Relaxed structures: Al6P3Sb2As

Films of Al6P3Sb2As with (100) faces were cut to different thicknesses. Each has the bulk's composition, and bare surfaces. Indices refer to the conventional cell of the ordered crystal (C2). On the tetragonal axes of the simpler crystal in which As and Sb aren't told apart, (100) is of the type {112}. The in-plane lattice was held at the bulk's, and all atoms relaxed.

The (100) surface of Al6P3Sb2As (C2), 6.1 Å film, relaxed in PBE (VASP):
12
Lattice="5.7701 0 0 0 8.1854 0 0 0 17.1229" pbc="T T F"
Sb 5.756 2.077 5.996
P 0.013 6.107 6.603
Al 1.282 4.178 6.994
Al 1.196 8.094 6.972
Al 4.527 2.123 8.468
As 3.1 0.015 8.561
P 3.09 4.108 8.561
Al 4.527 6.092 8.655
Al 1.282 4.038 10.129
Al 1.196 0.122 10.151
P 0.013 2.108 10.52
Sb 5.756 6.139 11.127

The (100) surface of Al6P3Sb2As (C2), 12.3 Å film, relaxed in PBE (VASP):
24
Lattice="5.7701 0 0 0 8.1854 0 0 0 23.2537" pbc="T T F"
Sb 5.65 2.074 6.093
P 5.769 6.101 6.504
Al 1.174 4.159 7.088
Al 1.053 8.105 7.101
Al 4.331 6.101 8.403
Al 4.437 2.08 8.509
As 2.997 0.029 8.591
P 3.007 4.062 8.572
P 0.094 2.001 10.531
Al 1.507 3.96 10.479
Sb 0.069 6.189 10.581
Al 1.648 0.133 10.684
Al 4.533 1.955 12.569
P 2.979 0.087 12.723
Sb 2.954 4.084 12.673
Al 4.392 6.313 12.775
Al 1.552 0.008 14.745
As 0.112 2.058 14.663
P 0.122 6.211 14.682
Al 1.446 4.172 14.851
Al 3.938 2.168 16.152
Al 4.059 6.114 16.165
P 2.884 4.173 16.75
Sb 2.765 0.014 17.161

The (100) surface of Al6P3Sb2As (C2), 18.4 Å film, relaxed in PBE (VASP):
36
Lattice="5.7701 0 0 0 8.1854 0 0 0 29.3845" pbc="T T F"
Sb 5.613 2.077 6.102
P 5.738 6.089 6.498
Al 1.148 4.154 7.093
Al 1.017 8.098 7.085
Al 4.301 6.094 8.4
Al 4.409 2.082 8.524
As 2.972 0.028 8.556
P 2.972 4.058 8.59
Al 1.459 3.962 10.489
Al 1.62 0.129 10.64
P 0.059 1.995 10.557
Sb 0.035 6.195 10.578
Al 4.479 1.953 12.602
P 2.952 0.067 12.669
Sb 2.95 4.094 12.657
Al 4.378 6.303 12.785
Al 1.438 0.013 14.58
As 0.055 2.073 14.692
P 0.071 6.165 14.692
Al 1.438 4.133 14.804
Al 4.378 6.028 16.6
Sb 2.95 0.052 16.728
P 2.952 4.079 16.716
Al 4.479 2.193 16.782
Al 1.62 4.017 18.744
P 0.059 2.151 18.827
Sb 0.035 6.136 18.807
Al 1.459 0.184 18.895
P 2.972 0.088 20.795
As 2.972 4.118 20.828
Al 4.409 2.064 20.86
Al 4.301 6.237 20.984
Al 1.017 4.233 22.299
Al 1.148 8.177 22.292
P 5.738 6.242 22.887
Sb 5.613 2.069 23.283
